Orthorhombic Mg2Cd2ZnTe5 from first principles

This crystal was built from Mg2Cd2ZnS5 (Imm2; itself made from CdS by substitution) by replacing S by Te.

Method
The geometry is from r2SCAN (our DFT code, 500 eV cutoff) under symmetry constraints. Single-point runs followed with the hybrid HSE06 (VASP).

Computing times, on virtual CPUs of a shared Intel Xeon server
Method | k-points | One run
r2SCAN (our DFT code) | 6×6×6 | 2.3 min on 2 CPUs
revTPSS (VASP) | 6×6×6 | not given
HLE17 (VASP) | 6×6×6 | not given
M06-SX (VASP) | 3×3×3 | not given
HSE06 (VASP) | 3×3×3 | not given
One run is the wall time to compute the 10-atom cell from scratch, at fixed geometry with those k-points, plus any analysis of its bands, orbitals and charges, which differs between methods.

Spin-orbit coupling is left out of the properties listed below, though the crystal holds Te. For the thermal conductivity, force constants were fitted to randomly displaced supercells, with k-meshes of their own, for the phonons' Boltzmann equation with three-phonon, four-phonon and isotope scattering. The crystal is perfect, ordered and at its 0 K volume, and conduction and scattering by electrons are left out. With r2SCAN or PBEsol, half of about 90 measured crystals came within a fifth and nine in ten within a factor of 2, not counting the softest and most anharmonic, for which no value is given. A random alloy can conduct several times less than an ordered one, and tens of times less if its masses differ widely. A learned potential lacks long-range dipole forces, and is typically 10 to 25% from DFT.

Structure
The crystal is orthorhombic (Imm2). Its primitive cell in POSCAR format:
Mg2Cd2ZnTe5
1.0
0 -4.5447 0
-4.5388 0 0
2.2694 -2.2724 -16.1292
Mg Te Zn Cd
2 5 1 2
Direct
0.9961 0.0039 0.0079
0.2012 0.7988 0.5976
0.1509 0.3491 0.6982
0.7513 0.7487 0.4974
0.356 0.144 0.2879
0.9454 0.5546 0.1092
0.5461 0.9539 0.9078
0.4006 0.5994 0.1988
0.5986 0.4014 0.8028
0.8038 0.1962 0.3924

Stability
At 0 K, r2SCAN finds no imaginary vibration at the zone centre.

Properties
Method | Band gap (eV) | Formation energy (eV/atom) | Volume per atom (Å³) | Mean lattice thermal conductivity at 300 K (W/(m K))
r2SCAN | 1.85 | −0.753 | 33.27 | 4.85
HSE06 | 2.21 | n/a | n/a | n/a

In r2SCAN the gap is direct; the valence edge is mainly Te p; the conduction edge is mainly Cd s, Te s and Zn s. Local-orbital PBEsol in the program SIESTA disagrees on the formation energy, giving −0.471 eV/atom. OptB86b-vdW in the program VASP disagrees on the band gap, giving 1.25 eV.